Relaxed structures: TaNbAs2

Biaxial strain was applied to TaNbAs2 in the (001) plane. Positive strain is tensile. Indices refer to the conventional cell of the ordered crystal (Imm2). On the tetragonal axes of the simpler crystal in which Nb and Ta aren't told apart, (001) is of the type {001}. The atoms and the rest of the lattice relaxed, so that the only stress is the imposed one.

TaNbAs2 (Imm2), relaxed in LDA (VASP):
{"group": "Imm2", "cell": {"a": 3.415, "b": 3.43, "c": 11.572}, "sites": [["As", "2a", 0, 0, 0.8318], ["As", "2b", 0, 0.5, 0.0827], ["Nb", "2b", 0, 0.5, 0.5006], ["Ta", "2a", 0, 0, 0.2501]]}

TaNbAs2 (Imm2), relaxed in vdW-DF2 (VASP):
{"group": "Imm2", "cell": {"a": 3.54, "b": 3.562, "c": 12.142}, "sites": [["As", "2a", 0, 0, 0.8324], ["As", "2b", 0, 0.5, 0.083], ["Nb", "2b", 0, 0.5, 0.5003], ["Ta", "2a", 0, 0, 0.2496]]}

TaNbAs2 (Imm2), relaxed in HSE06 (VASP):
{"group": "Imm2", "cell": {"a": 3.424, "b": 3.439, "c": 11.64}, "sites": [["As", "2a", 0, 0, 0.0824], ["As", "2b", 0, 0.5, 0.8325], ["Nb", "2a", 0, 0, 0.5003], ["Ta", "2b", 0, 0.5, 0.25]]}

TaNbAs2 (Imm2), -2.4% biaxial strain in the (001) plane, relaxed in r2SCAN (VASP):
{"group": "Imm2", "cell": {"a": 3.359, "b": 3.375, "c": 12.049}, "sites": [["As", "2a", 0, 0, 0.0839], ["As", "2b", 0, 0.5, 0.8336], ["Nb", "2a", 0, 0, 0.4992], ["Ta", "2b", 0, 0.5, 0.2486]]}

TaNbAs2 (Imm2), -2.4% biaxial strain in the (001) plane, relaxed in PBEsol (GPAW):
{"group": "Imm2", "cell": {"a": 3.344, "b": 3.363, "c": 11.918}, "sites": [["As", "2a", 0, 0, 0.8339], ["As", "2b", 0, 0.5, 0.0834], ["Nb", "2b", 0, 0.5, 0.4993], ["Ta", "2a", 0, 0, 0.2487]]}

TaNbAs2 (Imm2), -2.4% biaxial strain in the (001) plane, relaxed in vdW-DF2 (VASP):
{"group": "Imm2", "cell": {"a": 3.455, "b": 3.477, "c": 12.439}, "sites": [["As", "2a", 0, 0, 0.8336], ["As", "2b", 0, 0.5, 0.0839], ["Nb", "2b", 0, 0.5, 0.4993], ["Ta", "2a", 0, 0, 0.2484]]}

TaNbAs2 (Imm2), -2.4% biaxial strain in the (001) plane, relaxed in HSE06 (VASP):
{"group": "Imm2", "cell": {"a": 3.342, "b": 3.357, "c": 11.961}, "sites": [["As", "2a", 0, 0, 0.8338], ["As", "2b", 0, 0.5, 0.0835], ["Nb", "2b", 0, 0.5, 0.4991], ["Ta", "2a", 0, 0, 0.2489]]}

TaNbAs2 (Imm2), -1.2% biaxial strain in the (001) plane, relaxed in r2SCAN (VASP):
{"group": "Imm2", "cell": {"a": 3.4, "b": 3.416, "c": 11.902}, "sites": [["As", "2a", 0, 0, 0.833], ["As", "2b", 0, 0.5, 0.0834], ["Nb", "2b", 0, 0.5, 0.4997], ["Ta", "2a", 0, 0, 0.2492]]}

TaNbAs2 (Imm2), -1.2% biaxial strain in the (001) plane, relaxed in PBEsol (GPAW):
{"group": "Imm2", "cell": {"a": 3.385, "b": 3.404, "c": 11.755}, "sites": [["As", "2a", 0, 0, 0.0827], ["As", "2b", 0, 0.5, 0.8331], ["Nb", "2a", 0, 0, 0.4999], ["Ta", "2b", 0, 0.5, 0.2495]]}

TaNbAs2 (Imm2), -1.2% biaxial strain in the (001) plane, relaxed in vdW-DF2 (VASP):
{"group": "Imm2", "cell": {"a": 3.498, "b": 3.519, "c": 12.292}, "sites": [["As", "2a", 0, 0, 0.0834], ["As", "2b", 0, 0.5, 0.833], ["Nb", "2a", 0, 0, 0.4998], ["Ta", "2b", 0, 0.5, 0.249]]}

TaNbAs2 (Imm2), -1.2% biaxial strain in the (001) plane, relaxed in HSE06 (VASP):
{"group": "Imm2", "cell": {"a": 3.383, "b": 3.398, "c": 11.774}, "sites": [["As", "2a", 0, 0, 0.0829], ["As", "2b", 0, 0.5, 0.8331], ["Nb", "2a", 0, 0, 0.4998], ["Ta", "2b", 0, 0.5, 0.2494]]}

TaNbAs2 (Imm2), +1.2% biaxial strain in the (001) plane, relaxed in r2SCAN (VASP):
{"group": "Imm2", "cell": {"a": 3.483, "b": 3.499, "c": 11.619}, "sites": [["As", "2a", 0, 0, 0.8318], ["As", "2b", 0, 0.5, 0.0824], ["Nb", "2b", 0, 0.5, 0.5007], ["Ta", "2a", 0, 0, 0.2504]]}

TaNbAs2 (Imm2), +1.2% biaxial strain in the (001) plane, relaxed in PBEsol (GPAW):
{"group": "Imm2", "cell": {"a": 3.467, "b": 3.487, "c": 11.47}, "sites": [["As", "2a", 0, 0, 0.0816], ["As", "2b", 0, 0.5, 0.8317], ["Nb", "2a", 0, 0, 0.5011], ["Ta", "2b", 0, 0.5, 0.2509]]}

TaNbAs2 (Imm2), +1.2% biaxial strain in the (001) plane, relaxed in vdW-DF2 (VASP):
{"group": "Imm2", "cell": {"a": 3.583, "b": 3.605, "c": 12.007}, "sites": [["As", "2a", 0, 0, 0.8319], ["As", "2b", 0, 0.5, 0.0826], ["Nb", "2b", 0, 0.5, 0.5007], ["Ta", "2a", 0, 0, 0.2501]]}

TaNbAs2 (Imm2), +1.2% biaxial strain in the (001) plane, relaxed in HSE06 (VASP):
{"group": "Imm2", "cell": {"a": 3.466, "b": 3.48, "c": 11.504}, "sites": [["As", "2a", 0, 0, 0.8319], ["As", "2b", 0, 0.5, 0.082], ["Nb", "2b", 0, 0.5, 0.5008], ["Ta", "2a", 0, 0, 0.2506]]}

TaNbAs2 (Imm2), +2.4% biaxial strain in the (001) plane, relaxed in r2SCAN (VASP):
{"group": "Imm2", "cell": {"a": 3.524, "b": 3.541, "c": 11.502}, "sites": [["As", "2a", 0, 0, 0.082], ["As", "2b", 0, 0.5, 0.8313], ["Nb", "2a", 0, 0, 0.5011], ["Ta", "2b", 0, 0.5, 0.2509]]}

TaNbAs2 (Imm2), +2.4% biaxial strain in the (001) plane, relaxed in PBEsol (GPAW):
{"group": "Imm2", "cell": {"a": 3.508, "b": 3.528, "c": 11.326}, "sites": [["As", "2a", 0, 0, 0.831], ["As", "2b", 0, 0.5, 0.0811], ["Nb", "2b", 0, 0.5, 0.5017], ["Ta", "2a", 0, 0, 0.2515]]}

TaNbAs2 (Imm2), +2.4% biaxial strain in the (001) plane, relaxed in LDA (VASP):
{"group": "Imm2", "cell": {"a": 3.496, "b": 3.513, "c": 11.293}, "sites": [["As", "2a", 0, 0, 0.0816], ["As", "2b", 0, 0.5, 0.8305], ["Nb", "2a", 0, 0, 0.5017], ["Ta", "2b", 0, 0.5, 0.2514]]}

TaNbAs2 (Imm2), +2.4% biaxial strain in the (001) plane, relaxed in vdW-DF2 (VASP):
{"group": "Imm2", "cell": {"a": 3.625, "b": 3.648, "c": 11.884}, "sites": [["As", "2a", 0, 0, 0.8314], ["As", "2b", 0, 0.5, 0.0822], ["Nb", "2b", 0, 0.5, 0.501], ["Ta", "2a", 0, 0, 0.2506]]}

TaNbAs2 (Imm2), +2.4% biaxial strain in the (001) plane, relaxed in HSE06 (VASP):
{"group": "Imm2", "cell": {"a": 3.507, "b": 3.522, "c": 11.382}, "sites": [["As", "2a", 0, 0, 0.0816], ["As", "2b", 0, 0.5, 0.8314], ["Nb", "2a", 0, 0, 0.5012], ["Ta", "2b", 0, 0.5, 0.2511]]}

TaNbAs2 (Imm2), +2.4% biaxial strain in the (001) plane, other dimensions held, relaxed in r2SCAN (VASP):
{"group": "Imm2", "cell": {"a": 3.524, "b": 3.541, "c": 11.754}, "sites": [["As", "2a", 0, 0, 0.8318], ["As", "2b", 0, 0.5, 0.0827], ["Nb", "2b", 0, 0.5, 0.5006], ["Ta", "2a", 0, 0, 0.2502]]}

TaNbAs2 (Imm2), +2.4% biaxial strain in the (001) plane, other dimensions held, relaxed in PBEsol (GPAW):
{"group": "Imm2", "cell": {"a": 3.508, "b": 3.528, "c": 11.602}, "sites": [["As", "2a", 0, 0, 0.0818], ["As", "2b", 0, 0.5, 0.8317], ["Nb", "2a", 0, 0, 0.501], ["Ta", "2b", 0, 0.5, 0.2507]]}

TaNbAs2 (Imm2), +2.4% biaxial strain in the (001) plane, other dimensions held, relaxed in vdW-DF2 (VASP):
{"group": "Imm2", "cell": {"a": 3.625, "b": 3.648, "c": 12.142}, "sites": [["As", "2a", 0, 0, 0.8318], ["As", "2b", 0, 0.5, 0.0828], ["Nb", "2b", 0, 0.5, 0.5007], ["Ta", "2a", 0, 0, 0.2499]]}

TaNbAs2 (Imm2), +2.4% biaxial strain in the (001) plane, other dimensions held, relaxed in HSE06 (VASP):
{"group": "Imm2", "cell": {"a": 3.507, "b": 3.522, "c": 11.64}, "sites": [["As", "2a", 0, 0, 0.0822], ["As", "2b", 0, 0.5, 0.8319], ["Nb", "2a", 0, 0, 0.5007], ["Ta", "2b", 0, 0.5, 0.2504]]}
